Relaxed structures: Co2NiZnN

In Co2NiZnN, every Zn atom was replaced by Mg or Cd. Each began in the structure of Co2NiZnN, and the atoms and the lattice relaxed within its symmetry.

Co2NiZnN (P4/mmm), spin-polarized, relaxed in r2SCAN-L (VASP):
{"group": "P4/mmm", "cell": {"a": 3.733, "c": 3.769}, "sites": [["Co", "2e", 0, 0.5, 0.5], ["N", "1b", 0, 0, 0.5], ["Ni", "1a", 0, 0, 0], ["Zn", "1c", 0.5, 0.5, 0]]}

Co2NiMgN (P4/mmm), spin-polarized, relaxed in PBEsol (our DFT code):
{"group": "P4/mmm", "cell": {"a": 3.697, "c": 3.821}, "sites": [["Co", "2e", 0, 0.5, 0.5], ["Mg", "1c", 0.5, 0.5, 0], ["N", "1b", 0, 0, 0.5], ["Ni", "1a", 0, 0, 0]]}

Co2NiCdN (P4/mmm), spin-polarized, relaxed in PBEsol (our DFT code):
{"group": "P4/mmm", "cell": {"a": 3.75, "c": 3.86}, "sites": [["Cd", "1c", 0.5, 0.5, 0], ["Co", "2e", 0, 0.5, 0.5], ["N", "1b", 0, 0, 0.5], ["Ni", "1a", 0, 0, 0]]}

Co2NiCdN (P4/mmm), spin-polarized, relaxed in r2SCAN-L (VASP):
{"group": "P4/mmm", "cell": {"a": 3.826, "c": 3.89}, "sites": [["Cd", "1c", 0.5, 0.5, 0], ["Co", "2e", 0, 0.5, 0.5], ["N", "1b", 0, 0, 0.5], ["Ni", "1a", 0, 0, 0]]}

Co2NiCdN (P4/mmm), held on the lattice of Co2NiZnN, spin-polarized, relaxed in r2SCAN (our DFT code):
{"group": "P4/mmm", "cell": {"a": 3.73, "c": 3.74}, "sites": [["Cd", "1c", 0.5, 0.5, 0], ["Co", "2e", 0, 0.5, 0.5], ["N", "1b", 0, 0, 0.5], ["Ni", "1a", 0, 0, 0]]}

Co2NiCdN (P4/mmm), held on the lattice of Co2NiZnN, spin-polarized, relaxed in PBEsol (our DFT code):
{"group": "P4/mmm", "cell": {"a": 3.657, "c": 3.755}, "sites": [["Cd", "1c", 0.5, 0.5, 0], ["Co", "2e", 0, 0.5, 0.5], ["N", "1b", 0, 0, 0.5], ["Ni", "1a", 0, 0, 0]]}

Co2NiCdN (P4/mmm), held on the lattice of Co2NiZnN, spin-polarized, relaxed in r2SCAN-L (VASP):
{"group": "P4/mmm", "cell": {"a": 3.733, "c": 3.77}, "sites": [["Cd", "1c", 0.5, 0.5, 0], ["Co", "2e", 0, 0.5, 0.5], ["N", "1b", 0, 0, 0.5], ["Ni", "1a", 0, 0, 0]]}
